Relaxed structures: CsAg3Se2

In CsAg3Se2, a fraction x of the Cs atoms was replaced by Rb. Every composition used one cell of 12 atoms with 2 of these sites, and the atoms and the lattice relaxed.

CsAg3Se2 (C2/m), relaxed in HSE06 (VASP):
{"group": "C2/m", "cell": {"a": 16.914, "b": 4.48, "c": 9.285, "beta": 112.91}, "sites": [["Ag", "4i", 0.0587, 0, 0.4017], ["Ag", "4i", 0.0924, 0.5, 0.6396], ["Ag", "4i", 0.1881, 0.5, 0.4362], ["Cs", "4i", 0.1356, 0, 0.0468], ["Se", "4i", 0.0211, 0.5, 0.2336], ["Se", "4i", 0.1943, 0, 0.682]]}

CsAg3Se2 (C2/m), relaxed in PBEsol (VASP):
{"group": "C2/m", "cell": {"a": 16.423, "b": 4.345, "c": 9.091, "beta": 112.32}, "sites": [["Ag", "4i", 0.0564, 0, 0.4032], ["Ag", "4i", 0.087, 0.5, 0.6348], ["Ag", "4i", 0.1882, 0.5, 0.4408], ["Cs", "4i", 0.1384, 0, 0.0481], ["Se", "4i", 0.0224, 0.5, 0.2229], ["Se", "4i", 0.1939, 0, 0.6851]]}

CsRbAg6Se4 (Cm), relaxed in PBEsol (VASP):
{"group": "Cm", "cell": {"a": 16.388, "b": 4.333, "c": 8.982, "beta": 112.8}, "sites": [["Ag", "2a", 0.0564, 0, 0.4013], ["Ag", "2a", 0.0875, 0.5, 0.6365], ["Ag", "2a", 0.1888, 0.5, 0.4416], ["Ag", "2a", 0.313, 0, 0.5607], ["Ag", "2a", 0.4126, 0, 0.3618], ["Ag", "2a", 0.4445, 0.5, 0.5969], ["Cs", "2a", 0.3603, 0.5, 0.9522], ["Rb", "2a", 0.1361, 0, 0.051], ["Se", "2a", 0.0223, 0.5, 0.218], ["Se", "2a", 0.1947, 0, 0.6881], ["Se", "2a", 0.304, 0.5, 0.3091], ["Se", "2a", 0.48, 0, 0.7828]]}

RbAg3Se2 (C2/m), relaxed in HSE06 (VASP):
{"group": "C2/m", "cell": {"a": 16.823, "b": 4.447, "c": 9.07, "beta": 114.39}, "sites": [["Ag", "4i", 0.0577, 0, 0.3999], ["Ag", "4i", 0.0943, 0.5, 0.6458], ["Ag", "4i", 0.1873, 0.5, 0.4349], ["Rb", "4i", 0.1351, 0, 0.0489], ["Se", "4i", 0.0174, 0.5, 0.2225], ["Se", "4i", 0.1983, 0, 0.6921]]}

RbAg3Se2 (C2/m), relaxed in PBEsol (VASP):
{"group": "C2/m", "cell": {"a": 16.351, "b": 4.321, "c": 8.85, "beta": 113.42}, "sites": [["Ag", "4i", 0.0558, 0, 0.4014], ["Ag", "4i", 0.0884, 0.5, 0.6404], ["Ag", "4i", 0.1877, 0.5, 0.4394], ["Rb", "4i", 0.1377, 0, 0.0498], ["Se", "4i", 0.0196, 0.5, 0.212], ["Se", "4i", 0.1974, 0, 0.6959]]}
